Relaxed structures: Ga2B2NAs3

In Ga2B2NAs3, every Ga atom was replaced by Al or In. Each began in the structure of Ga2B2NAs3, and the atoms and the lattice relaxed within its symmetry.

Ga2B2NAs3 (Amm2), unstable to distortion according to a learned potential, relaxed in PBEsol (our DFT code):
{"group": "Amm2", "cell": {"a": 3.399, "b": 6.995, "c": 10.254}, "sites": [["As", "2b", 0.5, 0, 0.8885], ["As", "4d", 0, 0.2494, 0.1026], ["B", "2a", 0, 0, 0.4796], ["B", "2a", 0, 0, 0.9996], ["Ga", "4e", 0.5, 0.2163, 0.2669], ["N", "2b", 0.5, 0, 0.3932]]}

Ga2B2NAs3 (Amm2), unstable to distortion according to a learned potential, relaxed in vdW-DF3-opt1 (Quantum ESPRESSO):
{"group": "Amm2", "cell": {"a": 3.43, "b": 6.99, "c": 10.222}, "sites": [["As", "2b", 0.5, 0, 0.8888], ["As", "4d", 0, 0.2491, 0.1036], ["B", "2a", 0, 0, 0.4814], ["B", "2a", 0, 0, 0.9994], ["Ga", "4e", 0.5, 0.2181, 0.2657], ["N", "2b", 0.5, 0, 0.3919]]}

Ga2B2NAs3 (Amm2), unstable to distortion according to a learned potential, relaxed in HSE06 (our DFT code):
{"group": "Amm2", "cell": {"a": 3.459, "b": 6.996, "c": 10.19}, "sites": [["As", "2b", 0.5, 0, 0.8896], ["As", "4d", 0, 0.2482, 0.1039], ["B", "2a", 0, 0, 0.4832], ["B", "2a", 0, 0, 0.9989], ["Ga", "4e", 0.5, 0.2183, 0.2652], ["N", "2b", 0.5, 0, 0.3901]]}

Ga2B2NAs3 (Amm2), unstable to distortion according to a learned potential, relaxed in optB88-vdW (CP2K):
{"group": "Amm2", "cell": {"a": 3.499, "b": 7.077, "c": 10.403}, "sites": [["As", "2b", 0.5, 0, 0.8899], ["As", "4d", 0, 0.249, 0.1034], ["B", "2a", 0, 0, 0.482], ["B", "2a", 0, 0, 0.9996], ["Ga", "4e", 0.5, 0.218, 0.2653], ["N", "2b", 0.5, 0, 0.3911]]}

Al2B2NAs3 (Amm2), unstable to distortion according to a learned potential, relaxed in PBEsol (our DFT code):
{"group": "Amm2", "cell": {"a": 3.367, "b": 7.002, "c": 10.27}, "sites": [["Al", "4e", 0.5, 0.2115, 0.2706], ["As", "2b", 0.5, 0, 0.8873], ["As", "4d", 0, 0.2494, 0.6025], ["B", "2a", 0, 0, 0.4771], ["B", "2a", 0, 0, 0], ["N", "2b", 0.5, 0, 0.3896]]}

Al2B2NAs3 (Amm2), unstable to distortion according to a learned potential, relaxed in vdW-DF3-opt1 (Quantum ESPRESSO):
{"group": "Amm2", "cell": {"a": 3.413, "b": 7.0, "c": 10.249}, "sites": [["Al", "4e", 0.5, 0.2138, 0.2691], ["As", "2b", 0.5, 0, 0.8883], ["As", "4d", 0, 0.2492, 0.6035], ["B", "2a", 0, 0, 0.0001], ["B", "2a", 0, 0, 0.4793], ["N", "2b", 0.5, 0, 0.3872]]}

Al2B2NAs3 (Amm2), unstable to distortion according to a learned potential, relaxed in HSE06 (our DFT code):
{"group": "Amm2", "cell": {"a": 3.438, "b": 6.991, "c": 10.179}, "sites": [["Al", "4e", 0.5, 0.2138, 0.2684], ["As", "2b", 0.5, 0, 0.8886], ["As", "4d", 0, 0.2499, 0.1041], ["B", "2a", 0, 0, 0.4811], ["B", "2a", 0, 0, 0.9998], ["N", "2b", 0.5, 0, 0.3854]]}

Al2B2NAs3 (Amm2), unstable to distortion according to a learned potential, relaxed in optB88-vdW (CP2K):
{"group": "Amm2", "cell": {"a": 3.497, "b": 7.051, "c": 10.289}, "sites": [["Al", "4e", 0.5, 0.2144, 0.2685], ["As", "2b", 0.5, 0, 0.8884], ["As", "4d", 0, 0.25, 0.6054], ["B", "2a", 0, 0, 0.4811], ["B", "2a", 0, 0, 0], ["N", "2b", 0.5, 0, 0.3828]]}

In2B2NAs3 (Amm2), unstable to distortion according to a learned potential, relaxed in PBEsol (our DFT code):
{"group": "Amm2", "cell": {"a": 2.722, "b": 7.372, "c": 13.992}, "sites": [["As", "2b", 0.5, 0, 0.8923], ["As", "4d", 0, 0.2449, 0.5755], ["B", "2a", 0, 0, 0.0105], ["B", "2a", 0, 0, 0.4641], ["In", "4e", 0.5, 0.1981, 0.2787], ["N", "2b", 0.5, 0, 0.4245]]}

In2B2NAs3 (Amm2), unstable to distortion according to a learned potential, relaxed in vdW-DF3-opt1 (Quantum ESPRESSO):
{"group": "Amm2", "cell": {"a": 2.729, "b": 7.365, "c": 14.091}, "sites": [["As", "2b", 0.5, 0, 0.8926], ["As", "4d", 0, 0.2452, 0.5754], ["B", "2a", 0, 0, 0.01], ["B", "2a", 0, 0, 0.464], ["In", "4e", 0.5, 0.1988, 0.2791], ["N", "2b", 0.5, 0, 0.4244]]}

In2B2NAs3 (Amm2), unstable to distortion according to a learned potential, relaxed in HSE06 (our DFT code) (doubtful: it relaxed to a cell whose proportions differ from the given one's by over 8%):
{"group": "Amm2", "cell": {"a": 2.67, "b": 7.352, "c": 15.281}, "sites": [["As", "2b", 0.5, 0, 0.9004], ["As", "4d", 0, 0.2392, 0.5665], ["B", "2a", 0, 0, 0.0108], ["B", "2a", 0, 0, 0.4556], ["In", "4e", 0.5, 0.2066, 0.2931], ["N", "2b", 0.5, 0, 0.4141]]}

In2B2NAs3 (Amm2), unstable to distortion according to a learned potential, relaxed in optB88-vdW (CP2K):
{"group": "Amm2", "cell": {"a": 2.762, "b": 7.554, "c": 14.439}, "sites": [["As", "2b", 0.5, 0, 0.8937], ["As", "4d", 0, 0.2497, 0.5754], ["B", "2a", 0, 0, 0.0106], ["B", "2a", 0, 0, 0.4619], ["In", "4e", 0.5, 0.1996, 0.2781], ["N", "2b", 0.5, 0, 0.4269]]}

Al2B2NAs3 (Amm2), held on the lattice of Ga2B2NAs3, relaxed in r2SCAN (our DFT code):
{"group": "Amm2", "cell": {"a": 3.468, "b": 7.0, "c": 10.203}, "sites": [["Al", "4e", 0.5, 0.2141, 0.2684], ["As", "2b", 0.5, 0, 0.8883], ["As", "4d", 0, 0.2499, 0.6048], ["B", "2a", 0, 0, 0.4818], ["B", "2a", 0, 0, 0.9996], ["N", "2b", 0.5, 0, 0.384]]}

Al2B2NAs3 (Amm2), held on the lattice of Ga2B2NAs3, relaxed in PBEsol (our DFT code):
{"group": "Amm2", "cell": {"a": 3.399, "b": 6.995, "c": 10.254}, "sites": [["Al", "4e", 0.5, 0.2119, 0.2701], ["As", "2b", 0.5, 0, 0.8878], ["As", "4d", 0, 0.2494, 0.6029], ["B", "2a", 0, 0, 0.4777], ["B", "2a", 0, 0, 0.9998], ["N", "2b", 0.5, 0, 0.3889]]}

Al2B2NAs3 (Amm2), held on the lattice of Ga2B2NAs3, relaxed in vdW-DF3-opt1 (Quantum ESPRESSO):
{"group": "Amm2", "cell": {"a": 3.43, "b": 6.991, "c": 10.221}, "sites": [["Al", "4e", 0.5, 0.2139, 0.2688], ["As", "2b", 0.5, 0, 0.8885], ["As", "4d", 0, 0.2492, 0.6037], ["B", "2a", 0, 0, 0.4796], ["B", "2a", 0, 0, 0], ["N", "2b", 0.5, 0, 0.387]]}

Al2B2NAs3 (Amm2), held on the lattice of Ga2B2NAs3, relaxed in HSE06 (our DFT code):
{"group": "Amm2", "cell": {"a": 3.459, "b": 6.996, "c": 10.19}, "sites": [["Al", "4e", 0.5, 0.214, 0.2681], ["As", "2b", 0.5, 0, 0.8887], ["As", "4d", 0, 0.2496, 0.1043], ["B", "2a", 0, 0, 0.4819], ["B", "2a", 0, 0, 0.9996], ["N", "2b", 0.5, 0, 0.3849]]}

Al2B2NAs3 (Amm2), held on the lattice of Ga2B2NAs3, relaxed in optB88-vdW (CP2K):
{"group": "Amm2", "cell": {"a": 3.499, "b": 7.077, "c": 10.403}, "sites": [["Al", "4e", 0.5, 0.2145, 0.2686], ["As", "2b", 0.5, 0, 0.8889], ["As", "4d", 0, 0.2498, 0.1053], ["B", "2a", 0, 0, 0.0003], ["B", "2a", 0, 0, 0.4809], ["N", "2b", 0.5, 0, 0.3822]]}
